Computed properties of NbRhAs (Pnma)

NbRhAs was derived from NbRhP (Pnma) by replacing P by As.

The geometry is from r2SCAN (our DFT code, 500 eV cutoff) under symmetry constraints. Single-point runs followed with RPA@r2SCAN (VASP). Values from the hybrid HSE06 (our DFT code) and PBEsol (our DFT code) follow a separate relaxation.

Computing times, on virtual CPUs of a shared AMD EPYC server
Method | k-points | One run
r2SCAN (our DFT code) | 5×8×5 | 76 s on 1 CPU
PBEsol (our DFT code) | 5×8×5 | 50 s on 1 CPU
r2SCAN (our DFT code, second run) | 5×8×5 | 53 s on 1 CPU
HSE06 (our DFT code) | 5×8×5 | 60 s on 8 CPUs
RPA@r2SCAN (VASP) | n/a | not given
One run is the wall time to compute the 12-atom cell from scratch, at fixed geometry with those k-points, plus any analysis of its bands, orbitals and charges, which differs between methods. The RPA's time for a cell covers about twenty starts of its program, on the primitive cell and several k-meshes, which count as one run.

The RPA's numerical error is about 5 meV per atom in a crystal with a clear gap and 15 in one without, or at times three times that, so it doesn't resolve smaller differences. HSE06 tends to make a metal's bands too wide and its moments too large, so a GGA is often nearer to measurement. The density of states is a broadened average over interpolated bands, and can be 20% or more from the value at the Fermi level itself.

The crystal is orthorhombic (Pnma). Its primitive cell in extended XYZ format, in Å:
12
Lattice="6.4561 0 0 0 3.8882 0 0 0 7.3642" pbc="T T T"
As 4.936 0.972 2.75
As 1.52 2.916 4.614
As 4.748 2.916 6.432
As 1.708 0.972 0.932
Nb 3.427 0.972 4.917
Nb 3.03 2.916 2.447
Nb 6.258 2.916 1.235
Nb 0.199 0.972 6.129
Rh 4.19 0.972 0.445
Rh 2.266 2.916 6.919
Rh 5.494 2.916 4.127
Rh 0.962 0.972 3.237

At 0 K, PBEsol finds no imaginary vibration at the zone centre.

Property | r2SCAN | HSE06 | PBEsol | RPA@r2SCAN
Formation energy (eV/atom) | −0.670 | −0.832 | −0.661 | −0.685
Volume per atom (Å³) | 15.41 | 15.15 | 15.11 | n/a
Bulk modulus (GPa) | 216 | n/a | 227 | n/a
Density of states within 0.4 eV of E_F (states/eV per atom) | 0.63 | 0.45 | 0.69 | n/a
Shear modulus (GPa) | 71 | n/a | 77 | n/a
Debye temperature from elasticity (K) | 364 | n/a | 376 | n/a

It has no band gap in r2SCAN, and the states at the Fermi level are mainly Nb d and Rh d. It has none in HSE06 either.